Relaxed structures: Pb3SnO6

Films of Pb3SnO6 with (11-20) faces were cut to different thicknesses. Each has the bulk's composition, and bare surfaces. Indices refer to the conventional cell of the ordered crystal (R-3). The in-plane lattice was held at the bulk's, and all atoms relaxed.

The (11-20) surface of Pb3SnO6 (R-3), 5.9 Å film, relaxed in HSE06:
20
Lattice="5.832 0.0185 0 -0.1741 8.2979 0 0 0 18.7283" pbc="T T F"
Pb 5.418 1.421 6.803
Pb 0.285 5.63 6.905
O 1.371 3.696 6.99
O 4.189 7.82 6.971
O 3.591 1.839 8.058
O 2.089 6.151 8.069
Sn 2.763 8.074 8.289
Pb 2.841 3.875 8.367
O 1.013 0.467 8.483
O 4.816 4.614 8.633
O 3.671 7.86 10.096
O 1.816 3.691 10.245
Pb 5.82 0.301 10.362
Sn 5.723 4.4 10.439
O 5.07 2.338 10.671
O 0.566 6.305 10.66
O 1.458 0.462 11.738
O 4.298 4.654 11.757
Pb 2.37 6.826 11.824
Pb 3.243 2.755 11.925

The (11-20) surface of Pb3SnO6 (R-3), 5.9 Å film, relaxed in PBEsol:
20
Lattice="5.8369 0.0002 0 -0.2004 8.3227 0 0 0 18.7283" pbc="T T F"
Pb 5.526 1.491 6.831
Pb 0.171 5.715 6.95
O 4.309 7.812 7.034
O 1.208 3.668 7.051
O 3.618 1.851 8.015
O 2.066 6.179 8.04
Sn 2.8 8.102 8.276
Pb 2.77 3.889 8.363
O 1.077 0.506 8.466
O 4.767 4.653 8.633
O 3.688 7.831 10.095
O 1.741 3.655 10.263
Pb 0.048 0.273 10.366
Sn 5.654 4.382 10.452
O 5.037 2.311 10.713
O 0.552 6.306 10.688
O 1.61 0.493 11.678
O 4.146 4.672 11.694
Pb 2.447 6.769 11.778
Pb 3.129 2.67 11.897

The (11-20) surface of Pb3SnO6 (R-3), 5.9 Å film, relaxed in r2SCAN:
20
Lattice="5.84 0.0071 0 -0.1907 8.3204 0 0 0 18.7283" pbc="T T F"
Pb 5.493 1.441 6.807
Pb 0.219 5.668 6.912
O 1.272 3.661 7.047
O 4.28 7.799 7.042
O 3.623 1.83 8.037
O 2.066 6.17 8.05
Sn 2.783 8.088 8.286
Pb 2.812 3.874 8.368
O 1.057 0.498 8.469
O 4.8 4.646 8.627
O 3.674 7.845 10.102
O 1.767 3.665 10.259
Pb 0.013 0.289 10.36
Sn 5.691 4.403 10.443
O 5.041 2.341 10.692
O 0.568 6.314 10.678
O 1.553 0.503 11.681
O 4.194 4.692 11.686
Pb 2.415 6.816 11.816
Pb 3.171 2.73 11.922

The (11-20) surface of Pb3SnO6 (R-3), 8.9 Å film, relaxed in HSE06:
30
Lattice="5.832 0.0185 0 -0.1741 8.2979 0 0 0 21.6965" pbc="T T F"
O 1.31 4.152 6.796
O 4.193 7.993 6.785
Pb 5.604 1.496 6.944
Pb 0.115 5.923 7.7
O 3.547 1.992 7.843
Pb 2.82 4.001 8.083
Sn 2.811 8.301 8.137
O 2.339 6.319 8.339
O 1.076 0.443 8.685
O 4.648 4.387 9.009
O 1.636 3.986 9.857
O 3.799 8.237 9.893
O 0.202 6.216 10.545
Pb 2.63 6.189 10.728
Pb 0 0 10.848
Sn -0.087 4.149 10.848
Pb 3.028 2.128 10.969
O 5.456 2.1 11.152
O 1.858 0.079 11.803
O 4.022 4.33 11.839
O 1.01 3.929 12.687
O 4.582 7.873 13.012
O 3.319 1.997 13.358
Sn 2.847 0.015 13.559
Pb 2.838 4.315 13.614
O 2.111 6.324 13.853
Pb 5.543 2.394 13.996
Pb 0.054 6.82 14.752
O 1.465 0.324 14.911
O 4.348 4.164 14.9

The (11-20) surface of Pb3SnO6 (R-3), 8.9 Å film, relaxed in PBEsol:
30
Lattice="5.8369 0.0002 0 -0.2004 8.3227 0 0 0 21.6965" pbc="T T F"
O 1.152 4.123 6.829
O 4.269 7.985 6.824
Pb 5.67 1.545 6.99
O 3.536 1.992 7.753
Pb 0.027 5.985 7.786
Pb 2.758 4.006 8.043
Sn 2.809 8.319 8.109
O 2.331 6.323 8.294
O 1.1 0.474 8.726
O 4.607 4.367 9.024
O 1.638 3.964 9.875
O 3.749 8.286 9.901
O 0.187 6.224 10.444
Pb 2.638 6.193 10.719
Pb 0 0 10.848
Sn -0.1 4.161 10.848
Pb 2.998 2.13 10.978
O 5.45 2.099 11.252
O 1.888 0.037 11.796
O 3.998 4.359 11.821
O 1.029 3.956 12.672
O 4.537 7.849 12.971
O 3.306 2 13.402
Sn 2.828 0.004 13.587
Pb 2.878 4.317 13.653
Pb 5.61 2.338 13.911
O 2.1 6.331 13.943
Pb -0.034 6.777 14.706
O 1.367 0.337 14.873
O 4.484 4.2 14.868

The (11-20) surface of Pb3SnO6 (R-3), 8.9 Å film, relaxed in r2SCAN:
30
Lattice="5.84 0.0071 0 -0.1907 8.3204 0 0 0 21.6965" pbc="T T F"
O 1.223 4.153 6.806
O 4.223 8.003 6.801
Pb 5.633 1.527 6.974
O 3.531 1.99 7.812
Pb 0.057 5.965 7.75
Pb 2.789 4.017 8.054
Sn 2.8 8.318 8.12
O 2.332 6.331 8.32
O 1.083 0.457 8.714
O 4.635 4.365 9.018
O 1.632 3.982 9.86
O 3.774 8.268 9.888
O 0.187 6.224 10.493
Pb 2.638 6.2 10.737
Pb 0 0 10.848
Sn -0.095 4.16 10.848
Pb 3.011 2.128 10.96
O 5.463 2.104 11.203
O 1.875 0.059 11.808
O 4.018 4.345 11.837
O 1.014 3.963 12.678
O 4.567 7.87 12.983
O 3.317 1.996 13.377
Sn 2.849 0.01 13.576
Pb 2.86 4.31 13.643
Pb 5.592 2.363 13.946
O 2.119 6.338 13.885
Pb 0.016 6.801 14.722
O 1.426 0.324 14.895
O 4.427 4.174 14.891

The (11-20) surface of Pb3SnO6 (R-3), 11.9 Å film, relaxed in HSE06:
40
Lattice="5.832 0.0185 0 -0.1741 8.2979 0 0 0 24.6648" pbc="T T F"
O 1.668 3.913 6.635
O 4.357 7.954 6.784
Pb 5.669 1.5 6.878
Pb 0.393 5.696 6.985
O 3.736 1.944 7.959
O 2.273 6.273 8.019
Pb 3.053 4.021 8.089
Sn 2.973 8.19 8.155
O 1.231 0.47 8.613
O 4.984 4.544 8.739
O 1.891 3.988 9.838
O 3.909 7.995 9.889
Pb 0.213 0.037 10.467
Sn 0.036 4.16 10.629
O 5.609 2.13 10.868
O 0.278 6.21 10.942
Pb 2.8 6.08 11.238
Pb 2.957 2.275 11.295
O 4.237 4.255 11.784
O 1.43 0.225 12.204
O 1.399 3.934 12.461
O 4.25 8.219 12.881
Pb 5.704 1.902 13.37
Pb 5.687 6.395 13.427
O 2.377 6.246 13.723
O 3.052 2.047 13.797
Sn 2.619 8.296 14.036
Pb 2.616 4.121 14.197
O 0.938 0.17 14.827
O 4.578 4.48 14.776
O 3.503 7.93 15.926
O 1.598 3.688 16.052
Sn 5.514 4.285 16.51
Pb 5.608 0.156 16.576
O 0.382 6.183 16.646
O 4.925 2.233 16.705
Pb 2.262 6.76 17.68
Pb 2.992 2.677 17.787
O 4.13 4.52 17.881
O 1.161 0.245 18.03

The (11-20) surface of Pb3SnO6 (R-3), 11.9 Å film, relaxed in PBEsol (doubtful: this method may have relaxed the cell to another structure than the given one):
40
Lattice="5.8369 0.0002 0 -0.2004 8.3227 0 0 0 24.6648" pbc="T T F"
O 4.207 7.988 6.769
Pb 5.611 1.551 6.945
O 1.037 4.051 6.937
O 3.507 1.996 7.758
Pb -0.022 5.962 7.791
Pb 2.685 3.982 8.125
Sn 2.782 8.287 8.096
O 2.263 6.301 8.289
O 1.074 0.494 8.707
O 4.52 4.437 9.115
O 3.73 8.277 9.86
O 1.648 3.926 9.98
O 0.192 6.219 10.469
Pb 0.038 0.015 10.735
Pb 2.673 6.159 10.835
Sn 5.69 4.191 10.871
Pb 2.986 2.032 11.078
O 5.475 2.134 11.158
O 4.021 4.349 12.03
O 1.613 8.289 11.973
O 4.434 8.135 12.635
O 1.005 4.196 12.692
O 3.18 2.028 13.507
Pb 5.669 2.129 13.587
Pb -0.055 6.326 13.829
Sn 2.765 8.293 13.794
Pb 2.781 4.146 13.929
O 2.426 6.265 14.196
O 1.17 0.236 14.685
O 4.725 4.207 14.805
O 3.934 8.048 15.549
O 1.745 3.668 15.958
O 0.355 6.183 16.376
Pb 0.133 0.179 16.54
Sn 5.673 4.198 16.568
O 5.148 2.166 16.907
Pb 2.64 6.522 16.874
O 1.782 0.111 17.727
Pb 3.044 2.61 17.72
O 4.248 4.497 17.896

The (11-20) surface of Pb3SnO6 (R-3), 11.9 Å film, relaxed in r2SCAN:
40
Lattice="5.84 0.0071 0 -0.1907 8.3204 0 0 0 24.6648" pbc="T T F"
O 1.387 3.959 6.743
O 4.169 8.019 6.811
Pb 5.57 1.532 7.002
Pb 0.133 5.763 7.187
O 3.577 2.002 8.013
Pb 2.859 4.074 8.141
O 2.098 6.328 8.115
Sn 2.774 8.267 8.17
O 1.068 0.506 8.731
O 4.772 4.61 8.942
O 1.714 4.003 9.905
O 3.758 8.133 9.894
Pb 0.05 0.032 10.68
Sn -0.088 4.183 10.794
O 5.47 2.149 11.028
Pb 2.956 2.116 11.134
Pb 2.722 6.149 11.112
O 0.186 6.222 11.053
O 4.079 4.292 11.966
O 1.686 0.191 12.068
O 1.139 3.972 12.597
O 4.394 8.199 12.699
Pb 5.709 2.054 13.531
O 3.194 2.022 13.637
Pb -0.088 6.335 13.552
O 2.448 6.262 13.611
Sn 2.722 8.301 13.871
Pb 2.775 4.132 13.985
O 1.11 0.161 14.759
O 4.716 4.358 14.771
O 3.702 7.881 15.723
O 1.757 3.658 15.934
Pb 5.806 0.097 16.523
Sn 5.7 4.224 16.494
O 0.536 6.156 16.55
O 5.088 2.169 16.652
Pb 2.501 6.721 17.478
Pb 3.095 2.639 17.662
O 1.438 0.205 17.922
O 4.305 4.472 17.854
